Relaxed structures: TiGeO4

One point defect at a time was put into TiGeO4: O vacancy (site 1 of 8); O vacancy (site 5 of 8). The perfect cell has 36 atoms. Its lattice was held, and the atoms relaxed.

TiGeO4 (Cm), relaxed in HSE06:
{"group": "Cm", "cell": {"a": 11.818, "b": 3.656, "c": 6.545, "beta": 106.22}, "sites": [["Ge", "2a", 0.1054, 0, 0.7127], ["Ge", "2a", 0.1875, 0, 0.2585], ["O", "2a", 0.0664, 0, 0.3776], ["O", "2a", 0.1208, 0, 0.9905], ["O", "2a", 0.1375, 0.5, 0.6996], ["O", "2a", 0.2311, 0.5, 0.3339], ["O", "2a", 0.2652, 0, 0.6861], ["O", "2a", 0.3506, 0, 0.291], ["O", "2a", 0.3781, 0.5, 0.006], ["O", "2a", 0.4444, 0.5, 0.6227], ["Ti", "2a", 0.3129, 0.5, 0.7299], ["Ti", "2a", 0.4003, 0.5, 0.2915]]}

A neutral O vacancy (site 1 of 8) in TiGeO4 (Cm), 36-atom cell, relaxed in HSE06:
35
Lattice="1.84 -3.6564 -6.2809 -4.0688 1.8282 -6.2921 5.9088 5.4847 0.0112" pbc="T T T"
O 1.591 1.529 -10.868
Ti -0.514 -1.903 -10.66
O -0.328 -0.022 -10.245
O 3.494 3.666 -10.186
O 1.777 -0.033 -8.752
O -0.367 1.927 -8.693
O 1.704 3.689 -8.455
O -0.374 -1.817 -8.444
Ge -0.009 0.032 -8.268
O -1.917 0.046 -8.19
Ge 5.933 1.826 -8.13
Ti 3.426 3.678 -8.061
Ti 3.495 -0.01 -8
O 4.004 1.818 -8.001
Ti -2.477 1.815 -7.894
Ge 0.023 3.633 -7.878
O 0.252 0.245 -6.56
O 6.284 1.822 -6.396
O 3.282 -0.067 -6.198
O 0.39 3.292 -6.241
O 3.356 3.856 -6.216
O -2.622 1.718 -6.116
Ge 0.765 0.161 -4.879
Ge 6.093 2.225 -4.754
O 5.69 3.953 -4.559
Ti 3.904 -0.028 -4.504
Ge 0.256 3.448 -4.491
Ti 3.649 3.746 -4.516
O -0.395 1.758 -4.366
O 4.338 1.886 -4.371
O 1.92 3.392 -3.887
O 3.738 5.461 -3.785
O -0.034 0.026 -2.22
O 3.739 3.595 -2.032
O 2.214 1.797 -1.666

A neutral O vacancy (site 1 of 8) in TiGeO4 (Cm), 36-atom cell, relaxed in PBEsol:
35
Lattice="1.8568 -3.6643 -6.2516 -4.1024 1.8321 -6.2618 5.9591 5.4964 0.0102" pbc="T T T"
O 1.573 1.605 -10.841
O -0.314 -0.021 -10.21
O 3.601 3.635 -10.132
O 1.795 0.012 -8.701
O -0.377 1.917 -8.647
O 1.731 3.68 -8.636
O -0.379 -1.819 -8.374
O -1.932 0.043 -8.183
Ge 0.002 0.037 -8.213
Ti 3.531 -0.006 -7.985
Ge 6.01 1.829 -8.01
Ti 3.496 3.685 -8.036
Ti -2.471 1.83 -7.881
O 4.068 1.823 -7.918
Ge 0.059 3.65 -7.903
O 0.198 0.237 -6.483
O 6.375 1.834 -6.275
O 0.517 3.347 -6.262
O 3.212 -0.113 -6.184
O 3.335 3.904 -6.22
O -2.597 1.713 -6.111
Ge 0.739 0.092 -4.804
Ge 6.084 2.081 -4.568
Ti 3.861 -0.043 -4.504
Ge 0.26 3.508 -4.504
Ti 3.685 3.77 -4.498
O 5.697 3.87 -4.477
Ti -2.345 1.745 -4.358
O 4.217 1.864 -4.379
O -0.375 1.806 -4.34
O 1.927 3.481 -3.861
O 3.828 5.479 -3.757
O -0.029 0.052 -2.186
O 3.783 3.617 -2.036
O 2.261 1.815 -1.688

A neutral O vacancy (site 1 of 8) in TiGeO4 (Cm), 36-atom cell, relaxed in r2SCAN:
35
Lattice="1.8522 -3.6601 -6.2837 -4.0767 1.83 -6.2893 5.9289 5.4901 0.0056" pbc="T T T"
O 1.611 1.528 -10.889
Ti -0.509 -1.906 -10.664
O -0.325 -0.024 -10.249
O 3.519 3.66 -10.194
O 1.785 -0.028 -8.754
O -0.35 1.928 -8.693
O 1.715 3.697 -8.485
O -0.362 -1.816 -8.433
Ge 0 0.032 -8.263
O -1.913 0.047 -8.205
Ge 5.964 1.831 -8.126
Ti 3.448 3.684 -8.064
Ti 3.512 -0.01 -8.007
O 4.031 1.821 -7.991
Ti -2.475 1.821 -7.909
Ge 0.039 3.638 -7.883
O 0.239 0.244 -6.549
O 6.328 1.827 -6.394
O 3.27 -0.078 -6.203
O 0.425 3.274 -6.249
O 3.358 3.882 -6.221
O -2.625 1.711 -6.127
Ge 0.772 0.163 -4.87
Ge 6.116 2.228 -4.749
Ti 3.916 -0.03 -4.509
Ge 0.263 3.449 -4.5
Ti 3.663 3.751 -4.511
O 5.714 3.959 -4.549
O -0.391 1.758 -4.36
O 4.348 1.886 -4.387
O 1.926 3.39 -3.887
O 3.752 5.466 -3.779
O -0.039 0.034 -2.228
O 3.763 3.602 -2.035
O 2.234 1.801 -1.667

A neutral O vacancy (site 1 of 8) in TiGeO4 (Cm), 36-atom cell, relaxed in r2SCAN+rVV10:
35
Lattice="1.8492 -3.6529 -6.2617 -4.0756 1.8265 -6.2689 5.9248 5.4794 0.0072" pbc="T T T"
O 1.602 1.544 -10.857
Ti -0.505 -1.906 -10.632
O -0.318 -0.027 -10.223
O 3.529 3.641 -10.157
O 1.778 -0.019 -8.723
O -0.349 1.919 -8.661
O 1.711 3.689 -8.5
O -0.363 -1.811 -8.396
O -1.913 0.046 -8.192
Ge 0 0.033 -8.226
Ge 5.964 1.829 -8.083
Ti 3.509 -0.009 -7.984
Ti 3.447 3.676 -8.039
Ti -2.469 1.819 -7.895
O 4.029 1.819 -7.949
Ge 0.045 3.633 -7.864
O 0.222 0.241 -6.51
O 6.332 1.829 -6.355
O 3.24 -0.092 -6.186
O 0.442 3.272 -6.233
O 3.337 3.893 -6.205
O -2.614 1.7 -6.115
Ge 0.767 0.154 -4.835
Ge 6.1 2.195 -4.701
Ti 3.892 -0.033 -4.498
Ge 0.257 3.455 -4.486
Ti 3.659 3.748 -4.496
O 5.705 3.936 -4.515
O 4.315 1.878 -4.383
O -0.382 1.756 -4.34
O 1.921 3.397 -3.868
O 3.755 5.457 -3.759
O -0.039 0.04 -2.224
O 3.765 3.599 -2.025
O 2.24 1.8 -1.668

A neutral O vacancy (site 5 of 8) in TiGeO4 (Cm), 36-atom cell, relaxed in HSE06:
35
Lattice="1.84 -3.6564 -6.2809 -4.0688 1.8282 -6.2921 5.9088 5.4847 0.0112" pbc="T T T"
O 1.415 1.702 -10.675
Ge 1.991 3.512 -10.689
O -0.422 0.011 -10.196
O 3.727 3.383 -10.155
O 1.787 3.577 -8.739
O 1.787 0.026 -8.589
O -0.292 -1.895 -8.416
O -0.337 1.859 -8.447
O -1.87 -0.007 -8.096
Ge 0.045 0.024 -8.116
Ti 3.482 0.005 -8.079
Ti 3.565 3.646 -8.075
Ge 0.069 3.674 -8.111
O 4.11 1.805 -7.913
Ge 5.971 1.796 -7.792
O 0.576 3.861 -6.466
O 0.403 0.005 -6.407
O 3.313 -0.132 -6.239
O -2.482 1.893 -6.234
O 3.439 3.714 -6.228
O 6.296 1.611 -6.135
Ge -0.075 -0.052 -4.718
Ge 0.349 3.788 -4.748
Ti 3.396 -0.052 -4.502
Ti -2.234 1.934 -4.51
O -0.311 2.171 -4.526
Ti 3.726 3.595 -4.503
O 5.683 3.515 -4.425
O 3.967 1.781 -4.166
O 1.606 0.088 -3.953
O 1.925 3.852 -3.949
O 3.82 3.712 -2.255
O -0.114 0.041 -2.12
O 2.27 1.866 -1.862
Ti 1.626 0.021 -1.803

A neutral O vacancy (site 5 of 8) in TiGeO4 (Cm), 36-atom cell, relaxed in PBEsol:
35
Lattice="1.8568 -3.6643 -6.2516 -4.1024 1.8321 -6.2618 5.9591 5.4964 0.0102" pbc="T T T"
O 1.4 1.744 -10.644
Ge 1.976 3.549 -10.645
O -0.346 -0.003 -10.211
O 3.736 3.395 -10.098
O 1.821 0.023 -8.678
O 1.791 3.6 -8.647
O -0.297 -1.898 -8.405
O -0.335 1.866 -8.441
O -1.863 -0.004 -8.112
Ge 0.066 0.019 -8.11
Ti 3.558 0.008 -8.046
Ge 0.077 3.664 -7.969
Ti 3.589 3.662 -8.028
O 4.161 1.818 -7.837
Ge 6.043 1.819 -7.76
O 0.463 0.014 -6.403
O 0.548 3.79 -6.31
O 3.281 -0.128 -6.24
O -2.511 1.846 -6.232
O 3.445 3.802 -6.203
O 6.466 1.667 -6.112
Ge -0.085 0.012 -4.704
Ge 0.265 3.745 -4.553
Ti 3.436 -0.029 -4.488
Ti -2.31 1.896 -4.492
O -0.329 2.034 -4.464
Ti 3.747 3.633 -4.467
O 5.717 3.555 -4.378
O 4.01 1.81 -4.225
O 1.647 0.089 -3.953
O 1.942 3.849 -3.903
O -0.111 0.034 -2.177
O 3.83 3.709 -2.201
Ti 1.647 0.009 -1.836
O 2.3 1.861 -1.83

A neutral O vacancy (site 5 of 8) in TiGeO4 (Cm), 36-atom cell, relaxed in r2SCAN:
35
Lattice="1.8522 -3.6601 -6.2837 -4.0767 1.83 -6.2893 5.9289 5.4901 0.0056" pbc="T T T"
O 1.428 1.703 -10.678
Ge 1.995 3.518 -10.696
O -0.402 0.003 -10.19
O 3.739 3.376 -10.161
O 1.792 3.584 -8.734
O 1.798 0.022 -8.616
O -0.322 1.866 -8.456
O -0.284 -1.9 -8.421
O -1.867 -0.003 -8.109
Ge 0.054 0.024 -8.13
Ti 3.506 0.005 -8.084
Ge 0.08 3.675 -8.086
Ti 3.577 3.651 -8.074
O 4.133 1.807 -7.892
Ge 6.002 1.803 -7.795
O 0.419 0.011 -6.418
O 0.582 3.852 -6.441
O 3.312 -0.156 -6.249
O -2.492 1.893 -6.24
O 3.442 3.753 -6.232
O 6.356 1.615 -6.142
Ge -0.074 -0.038 -4.727
Ge 0.343 3.779 -4.717
Ti 3.412 -0.051 -4.503
Ti -2.251 1.919 -4.503
O -0.305 2.144 -4.518
Ti 3.747 3.616 -4.497
O 5.719 3.53 -4.428
O 4.001 1.789 -4.21
O 1.616 0.097 -3.965
O 1.935 3.856 -3.943
O 3.839 3.715 -2.251
O -0.12 0.045 -2.143
O 2.288 1.867 -1.869
Ti 1.631 0.022 -1.816

A neutral O vacancy (site 5 of 8) in TiGeO4 (Cm), 36-atom cell, relaxed in r2SCAN+rVV10:
35
Lattice="1.8492 -3.6529 -6.2617 -4.0756 1.8265 -6.2689 5.9248 5.4794 0.0072" pbc="T T T"
Ge 1.973 3.524 -10.66
O 1.42 1.711 -10.649
O -0.375 -0.007 -10.18
O 3.72 3.365 -10.118
O 1.776 3.585 -8.684
O 1.801 0.018 -8.647
O -0.288 -1.896 -8.395
O -0.319 1.863 -8.443
O -1.863 -0.001 -8.107
Ge 0.059 0.021 -8.121
Ti 3.517 0.005 -8.056
Ti 3.566 3.648 -8.04
Ge 0.079 3.66 -8.01
O 4.129 1.807 -7.841
Ge 6.001 1.807 -7.764
O 0.43 0.021 -6.412
O 0.554 3.803 -6.361
O 3.284 -0.168 -6.238
O -2.495 1.874 -6.231
O 3.427 3.786 -6.209
O 6.385 1.636 -6.118
Ge -0.075 -0.001 -4.718
Ge 0.311 3.745 -4.623
Ti 3.418 -0.043 -4.493
Ti -2.277 1.889 -4.494
O -0.306 2.075 -4.484
Ti 3.749 3.633 -4.478
O 5.72 3.542 -4.4
O 4.011 1.797 -4.242
O 1.624 0.103 -3.959
O 1.939 3.844 -3.915
O -0.123 0.046 -2.161
O 3.832 3.703 -2.217
O 2.291 1.859 -1.86
Ti 1.629 0.017 -1.828
